Computed properties of CsCaMnCl6 (C2)

The starting structure is a calculated one from the Alexandria database (agm005100314).

The DFT code relaxed the cell in HSE06, with the DFT code's soft PAW datasets, plane waves to 420 eV, Gaussian smearing of 0.02 eV. A copy was also relaxed with r2SCAN.

Computing times, on virtual CPUs of a shared AMD EPYC server
Method | k-points | One run
HSE06 | 5×5×4 | 1.8 min on 6 CPUs
r2SCAN | 5×5×4 | 2.6 min on 2 CPUs
r2SCAN+rVV10 | 5×5×4 | 72 s on 2 CPUs
HSE12 | 3×3×2 | 1.7 min on 2 CPUs
One run is the wall time to compute the 9-atom cell from scratch, at fixed geometry with those k-points, plus any analysis of its bands, orbitals and charges, which differs between methods. Semilocal runs correct the energies, forces and stresses of HSE12 for a coarse k-mesh, and a single run's time leaves them out.

The formation energy's elemental references include antiferromagnetic fcc Mn. Bulk CsCaMnCl6 was computed with parallel spins. At its relaxed geometry under PBEsol, the lower of two antiparallel starts ends within 15 meV per magnetic atom, so the true order is left open.

The crystal is monoclinic (C2). Its primitive cell in JSON:
{"lattice_angstrom": [[3.5096, -5.6727, 0.0023], [3.5096, 5.6727, 0.0023], [-0.3148, 0.0, 7.7176]], "species": ["Cl", "Cl", "Cl", "Cl", "Cl", "Cl", "Ca", "Mn", "Cs"], "fractional": [[0.659, 0.6048, 0.674], [0.3952, 0.341, 0.326], [0.9706, 0.3456, 0.6691], [0.6544, 0.0294, 0.3309], [0.3984, 0.0248, 0.7079], [0.9752, 0.6016, 0.2921], [0.3257, 0.6743, 0.5], [0.6725, 0.3275, 0.5], [0.001, 0.999, 0.0]]}

Property | Method and value
Band gap (eV) | HSE06 gives 2.06, r2SCAN gives 0.83
Formation energy (eV/atom) | HSE06 gives −1.888, r2SCAN gives −2.034
Spin moment per atom (μB) | HSE06 gives 0.44, r2SCAN gives 0.44
Volume per atom (Å³) | HSE06 gives 34.15, r2SCAN gives 33.49

PBEsol+DMFT in the program w2dynamics has no result, as its Monte Carlo chains stayed in different states.

At 0 K, PBEsol in a DFT program finds no imaginary vibration at the zone centre, though the machine-learned potential PET-OMat-S finds a vibration that is very soft or unstable.